Relaxed structures: Cd5STe4

Shear strain was applied to Cd5STe4 between [001] and [110]. The strain is the decrease of the right angle between them, in hundredths of a radian. Indices refer to the conventional cell of the ordered crystal (I-4). On the cubic axes of the simpler crystal in which S and Te aren't told apart, [001] is of the type <100> and [110] is of the type <210>. Only the atoms relaxed in the strained cells.

Cd5STe4 (I-4), relaxed in HSE06 (our DFT code):
{"group": "I-4", "cell": {"a": 10.151, "c": 6.425}, "sites": [["Cd", "2b", 0, 0, 0.5], ["Cd", "8g", 0.0928, 0.3128, 0.0225], ["S", "2c", 0, 0.5, 0.25], ["Te", "8g", 0.1011, 0.7947, 0.7508]]}

Cd5STe4 (I-4), relaxed in AM05 (SIESTA):
{"group": "I-4", "cell": {"a": 10.043, "c": 6.359}, "sites": [["Cd", "2b", 0, 0, 0.5], ["Cd", "8g", 0.0934, 0.3138, 0.0245], ["S", "2c", 0, 0.5, 0.25], ["Te", "8g", 0.1004, 0.7943, 0.7517]]}

Cd5STe4 (I-4), +1.12% shear strain between [001] and [110], relaxed in HSE06 (our DFT code):
10
Lattice="-3.2528 -7.1957 0 -3.1724 7.1597 0 3.2126 0.018 -7.1777" pbc="T T T"
Cd 0 -0.006 -7.175
Te -1.624 -2.202 -6.433
Cd 0.121 -4.27 -5.595
Te 1.616 0.763 -4.985
Cd -3.369 -1.604 -4.262
S -1.586 3.583 -3.591
Cd -0.133 1.571 -2.907
Te -1.607 -0.752 -2.205
Cd -3.045 4.245 -1.574
Te -4.811 2.179 -0.751

Cd5STe4 (I-4), +1.12% shear strain between [001] and [110], relaxed in PBEsol (our DFT code):
10
Lattice="-3.2164 -7.115 0 -3.1369 7.0794 0 3.1767 0.0178 -7.0972" pbc="T T T"
Cd 0 -0.006 -7.094
Te -1.607 -2.177 -6.357
Cd 0.125 -4.222 -5.531
Te 1.599 0.758 -4.928
Cd -3.336 -1.587 -4.214
S -1.568 3.543 -3.551
Cd -0.136 1.554 -2.874
Te -1.588 -0.746 -2.182
Cd -3.005 4.197 -1.557
Te -4.758 2.156 -0.747

Cd5STe4 (I-4), +1.12% shear strain between [001] and [110], relaxed in r2SCAN (our DFT code):
10
Lattice="-3.2485 -7.1903 0 -3.1683 7.1543 0 3.2084 0.018 -7.1723" pbc="T T T"
Cd 0 -0.007 -7.17
Te -1.622 -2.201 -6.426
Cd 0.124 -4.268 -5.589
Te 1.614 0.764 -4.98
Cd -3.368 -1.603 -4.259
S -1.584 3.581 -3.589
Cd -0.136 1.571 -2.904
Te -1.604 -0.753 -2.205
Cd -3.037 4.242 -1.573
Te -4.805 2.179 -0.752

Cd5STe4 (I-4), +1.12% shear strain between [001] and [110], relaxed in AM05 (SIESTA):
10
Lattice="-3.2191 -7.1174 0 -3.1396 7.0818 0 3.1794 0.0178 -7.0996" pbc="T T T"
Cd 0 -0.008 -7.096
Te -1.615 -2.176 -6.355
Cd 0.133 -4.212 -5.53
Te 1.606 0.762 -4.933
Cd -3.348 -1.591 -4.203
S -1.57 3.544 -3.552
Cd -0.142 1.559 -2.887
Te -1.584 -0.749 -2.181
Cd -3.002 4.187 -1.561
Te -4.766 2.153 -0.75

Cd5STe4 (I-4), +2.25% shear strain between [001] and [110], relaxed in HSE06 (our DFT code):
10
Lattice="-3.2934 -7.2139 0 -3.1319 7.1416 0 3.2126 0.0361 -7.1777" pbc="T T T"
Cd 0 -0.013 -7.172
Te -1.637 -2.204 -6.436
Cd 0.098 -4.274 -5.59
Te 1.621 0.777 -4.991
Cd -3.381 -1.629 -4.258
S -1.566 3.578 -3.594
Cd -0.121 1.564 -2.902
Te -1.612 -0.755 -2.212
Cd -3.021 4.223 -1.569
Te -4.798 2.158 -0.754

Cd5STe4 (I-4), +2.25% shear strain between [001] and [110], relaxed in PBEsol (our DFT code):
10
Lattice="-3.2565 -7.1329 0 -3.0968 7.0614 0 3.1767 0.0357 -7.0972" pbc="T T T"
Cd 0 -0.012 -7.091
Te -1.62 -2.179 -6.36
Cd 0.101 -4.225 -5.526
Te 1.605 0.773 -4.935
Cd -3.348 -1.612 -4.209
S -1.548 3.537 -3.554
Cd -0.124 1.546 -2.87
Te -1.594 -0.75 -2.188
Cd -2.982 4.175 -1.552
Te -4.745 2.136 -0.75

Cd5STe4 (I-4), +2.25% shear strain between [001] and [110], relaxed in r2SCAN (our DFT code):
10
Lattice="-3.289 -7.2084 0 -3.1278 7.1362 0 3.2084 0.0361 -7.1723" pbc="T T T"
Cd 0 -0.013 -7.167
Te -1.636 -2.203 -6.429
Cd 0.101 -4.271 -5.584
Te 1.619 0.779 -4.987
Cd -3.381 -1.629 -4.254
S -1.564 3.575 -3.591
Cd -0.124 1.563 -2.9
Te -1.609 -0.756 -2.212
Cd -3.013 4.22 -1.568
Te -4.792 2.158 -0.756

Cd5STe4 (I-4), +2.25% shear strain between [001] and [110], relaxed in AM05 (SIESTA):
10
Lattice="-3.2593 -7.1353 0 -3.0994 7.0638 0 3.1794 0.0357 -7.0996" pbc="T T T"
Cd 0 -0.013 -7.093
Te -1.628 -2.177 -6.359
Cd 0.109 -4.215 -5.523
Te 1.612 0.776 -4.94
Cd -3.359 -1.618 -4.2
S -1.549 3.538 -3.554
Cd -0.129 1.55 -2.882
Te -1.59 -0.753 -2.188
Cd -2.978 4.166 -1.557
Te -4.754 2.135 -0.753

Cd5STe4 (I-4), +3.38% shear strain between [001] and [110], relaxed in HSE06 (our DFT code):
10
Lattice="-3.3339 -7.232 0 -3.0913 7.1234 0 3.2126 0.0543 -7.1777" pbc="T T T"
Cd 0 -0.019 -7.169
Te -1.651 -2.206 -6.439
Cd 0.074 -4.277 -5.585
Te 1.626 0.792 -4.997
Cd -3.393 -1.654 -4.253
S -1.546 3.572 -3.596
Cd -0.109 1.557 -2.898
Te -1.617 -0.758 -2.218
Cd -2.997 4.202 -1.565
Te -4.785 2.138 -0.758

Cd5STe4 (I-4), +3.38% shear strain between [001] and [110], relaxed in PBEsol (our DFT code):
10
Lattice="-3.2966 -7.1509 0 -3.0567 7.0435 0 3.1767 0.0537 -7.0972" pbc="T T T"
Cd 0 -0.018 -7.087
Te -1.633 -2.181 -6.364
Cd 0.078 -4.229 -5.521
Te 1.61 0.788 -4.941
Cd -3.361 -1.638 -4.205
S -1.528 3.532 -3.556
Cd -0.113 1.538 -2.865
Te -1.599 -0.753 -2.195
Cd -2.958 4.153 -1.547
Te -4.732 2.116 -0.753

Cd5STe4 (I-4), +3.38% shear strain between [001] and [110], relaxed in r2SCAN (our DFT code):
10
Lattice="-3.3295 -7.2265 0 -3.0873 7.118 0 3.2084 0.0543 -7.1723" pbc="T T T"
Cd 0 -0.02 -7.164
Te -1.649 -2.205 -6.432
Cd 0.078 -4.275 -5.58
Te 1.624 0.794 -4.993
Cd -3.393 -1.654 -4.25
S -1.544 3.57 -3.594
Cd -0.112 1.556 -2.895
Te -1.614 -0.76 -2.218
Cd -2.989 4.197 -1.563
Te -4.779 2.138 -0.759

Cd5STe4 (I-4), +3.38% shear strain between [001] and [110], relaxed in AM05 (SIESTA):
10
Lattice="-3.2994 -7.1533 0 -3.0593 7.0459 0 3.1794 0.0537 -7.0996" pbc="T T T"
Cd -0.001 -0.018 -7.087
Te -1.641 -2.179 -6.363
Cd 0.086 -4.218 -5.52
Te 1.619 0.791 -4.946
Cd -3.369 -1.643 -4.194
S -1.529 3.532 -3.557
Cd -0.119 1.54 -2.878
Te -1.597 -0.757 -2.192
Cd -2.954 4.143 -1.552
Te -4.742 2.115 -0.758
